Relaxed structures: PdNiSi

Films of PdNiSi with (10-10) faces were cut to different thicknesses. Each has the bulk's composition, and bare surfaces. Indices refer to the conventional cell of the ordered crystal (P-62m). The in-plane lattice was held at the bulk's, and all atoms relaxed.

PdNiSi (P-62m), relaxed in PBEsol (VASP):
{"group": "P-62m", "cell": {"a": 6.093, "c": 3.445}, "sites": [["Ni", "3f", 0, 0.2536, 0], ["Pd", "3g", 0, 0.5998, 0.5], ["Si", "1b", 0, 0, 0.5], ["Si", "2c", "1/3", "2/3", 0]]}

The (10-10) surface of PdNiSi (P-62m), 5.3 Å film, relaxed in PBEsol (VASP):
9
Lattice="6.0934 0 0 0 3.4447 0 0 0 17.2244" pbc="T T F"
Pd 1.649 1.722 6.654
Si 0.016 0 6.877
Ni 3.885 0 7.314
Ni 1.608 0 8.612
Si 3.105 1.722 8.612
Pd 5.514 1.722 8.612
Ni 3.885 0 9.91
Si 0.016 0 10.347
Pd 1.649 1.722 10.57

The (10-10) surface of PdNiSi (P-62m), 10.6 Å film, relaxed in PBEsol (VASP):
18
Lattice="6.0934 0 0 0 3.4447 0 0 0 22.5011" pbc="T T F"
Pd 1.609 1.722 6.66
Si 6.066 0 6.882
Ni 3.837 0 7.303
Si 3.074 1.722 8.573
Pd 5.501 1.722 8.615
Ni 1.542 0 8.662
Ni 3.862 0 9.95
Si 0.038 0 10.381
Pd 1.891 1.722 10.732
Pd 4.938 1.722 11.769
Si 3.085 0 12.12
Ni 0.816 0 12.551
Ni 4.589 0 13.839
Si 0.027 1.722 13.928
Pd 2.454 1.722 13.886
Ni 0.791 0 15.198
Si 3.019 0 15.619
Pd 4.656 1.722 15.841

The (10-10) surface of PdNiSi (P-62m), 15.8 Å film, relaxed in PBEsol (VASP):
27
Lattice="6.0934 0 0 0 3.4447 0 0 0 27.7778" pbc="T T F"
Pd 1.588 1.722 6.665
Si 6.046 0 6.889
Ni 3.818 0 7.304
Si 3.055 1.722 8.579
Pd 5.481 1.722 8.624
Ni 1.525 0 8.663
Ni 3.843 0 9.954
Si 0.024 0 10.387
Pd 1.873 1.722 10.733
Pd 4.91 1.722 11.776
Si 3.081 0 12.132
Ni 0.81 0 12.554
Ni 4.587 0 13.889
Si 0.037 1.722 13.889
Pd 2.48 1.722 13.889
Ni 0.81 0 15.224
Si 3.081 0 15.645
Pd 4.91 1.722 16.002
Pd 1.873 1.722 17.045
Si 0.024 0 17.391
Ni 3.843 0 17.824
Ni 1.525 0 19.115
Si 3.055 1.722 19.199
Pd 5.481 1.722 19.154
Ni 3.818 0 20.474
Si 6.046 0 20.889
Pd 1.588 1.722 21.113

The (10-10) surface of PdNiSi (P-62m), 21.1 Å film, relaxed in PBEsol (VASP):
36
Lattice="6.0934 0 0 0 3.4447 0 0 0 33.0545" pbc="T T F"
Pd 1.577 1.722 6.666
Si 6.035 0 6.89
Ni 3.807 0 7.304
Si 3.045 1.722 8.58
Pd 5.47 1.722 8.624
Ni 1.515 0 8.662
Ni 3.833 0 9.955
Si 0.014 0 10.388
Pd 1.863 1.722 10.733
Pd 4.901 1.722 11.776
Si 3.07 0 12.139
Ni 0.799 0 12.554
Ni 4.578 0 13.889
Si 0.029 1.722 13.893
Pd 2.469 1.722 13.896
Ni 0.804 0 15.224
Si 3.079 0 15.652
Pd 4.907 1.722 16.004
Pd 1.86 1.722 17.051
Si 0.032 0 17.402
Ni 3.85 0 17.83
Ni 1.532 0 19.165
Si 3.075 1.722 19.161
Pd 5.515 1.722 19.159
Ni 3.846 0 20.501
Si 0.024 0 20.915
Pd 1.854 1.722 21.279
Pd 4.91 1.722 22.322
Si 3.061 0 22.666
Ni 0.786 0 23.099
Ni 4.562 0 24.392
Pd 2.423 1.722 24.43
Si 6.092 1.722 24.474
Ni 0.76 0 25.75
Si 2.988 0 26.164
Pd 4.624 1.722 26.389
